Relaxed structures: MgGeSn2O6

In MgGeSn2O6, one Sn atom in 8 (site 2 of 2) was replaced by Ga or Pb. All runs used one cell of 40 atoms, in which the atoms and the lattice relaxed.

Ga substituting for Sn (site 2 of 2) in MgGeSn2O6 (R3), 1 in 8, spin-polarized, relaxed in r2SCAN (VASP):
{"group": "R3", "cell": {"a": 10.735, "c": 14.388}, "sites": [["Ga", "3a", 0, 0, 0.151], ["Ge", "3a", 0, 0, 0.3483], ["Ge", "9b", 0.1712, 0.3527, 0.7024], ["Mg", "3a", 0, 0, 0.6455], ["Mg", "9b", 0.165, 0.8294, 0.9761], ["O", "9b", 0.0016, 0.1712, 0.5705], ["O", "9b", 0.0033, 0.146, 0.2518], ["O", "9b", 0.0167, 0.6723, 0.5694], ["O", "9b", 0.0176, 0.8519, 0.0882], ["O", "9b", 0.032, 0.3345, 0.0865], ["O", "9b", 0.1497, 0.6766, 0.078], ["O", "9b", 0.1586, 0.1116, 0.753], ["O", "9b", 0.1656, 0.4852, 0.5882], ["Sn", "3a", 0, 0, 0.8521], ["Sn", "9b", 0.0055, 0.4953, 0.1522], ["Sn", "9b", 0.0075, 0.5116, 0.8514]]}

Pb substituting for Sn (site 2 of 2) in MgGeSn2O6 (R3), 1 in 8, relaxed in r2SCAN (VASP):
{"group": "R3", "cell": {"a": 10.86, "c": 14.62}, "sites": [["Ge", "3a", 0, 0, 0.3735], ["Ge", "9b", 0.0062, 0.5186, 0.3684], ["Mg", "3a", 0, 0, 0.6397], ["Mg", "9b", 0.0002, 0.4925, 0.6428], ["O", "9b", 0.0032, 0.1661, 0.242], ["O", "9b", 0.0097, 0.1721, 0.5765], ["O", "9b", 0.0156, 0.6811, 0.5805], ["O", "9b", 0.0285, 0.8366, 0.0833], ["O", "9b", 0.043, 0.3578, 0.0858], ["O", "9b", 0.1486, 0.6725, 0.0882], ["O", "9b", 0.1587, 0.1359, 0.7497], ["O", "9b", 0.1651, 0.4934, 0.5719], ["Pb", "3a", 0, 0, 0.1521], ["Sn", "3a", 0, 0, 0.8472], ["Sn", "9b", 0.0008, 0.4936, 0.1555], ["Sn", "9b", 0.1666, 0.8272, 0.1845]]}

Pb substituting for Sn (site 2 of 2) in MgGeSn2O6 (R3), 1 in 8, relaxed in PBEsol (VASP):
{"group": "R3", "cell": {"a": 10.85, "c": 14.585}, "sites": [["Ge", "3a", 0, 0, 0.368], ["Ge", "9b", 0.0049, 0.5068, 0.3671], ["Mg", "3a", 0, 0, 0.6416], ["Mg", "9b", 0.0003, 0.4979, 0.6425], ["O", "9b", 0.0024, 0.1634, 0.245], ["O", "9b", 0.0123, 0.1756, 0.5776], ["O", "9b", 0.0129, 0.6789, 0.5781], ["O", "9b", 0.031, 0.8402, 0.0828], ["O", "9b", 0.0342, 0.3531, 0.0858], ["O", "9b", 0.1506, 0.6769, 0.0862], ["O", "9b", 0.1548, 0.1351, 0.7505], ["O", "9b", 0.1664, 0.4903, 0.5756], ["Pb", "3a", 0, 0, 0.1503], ["Sn", "3a", 0, 0, 0.8498], ["Sn", "9b", 0.0001, 0.4982, 0.1541], ["Sn", "9b", 0.168, 0.8306, 0.1847]]}
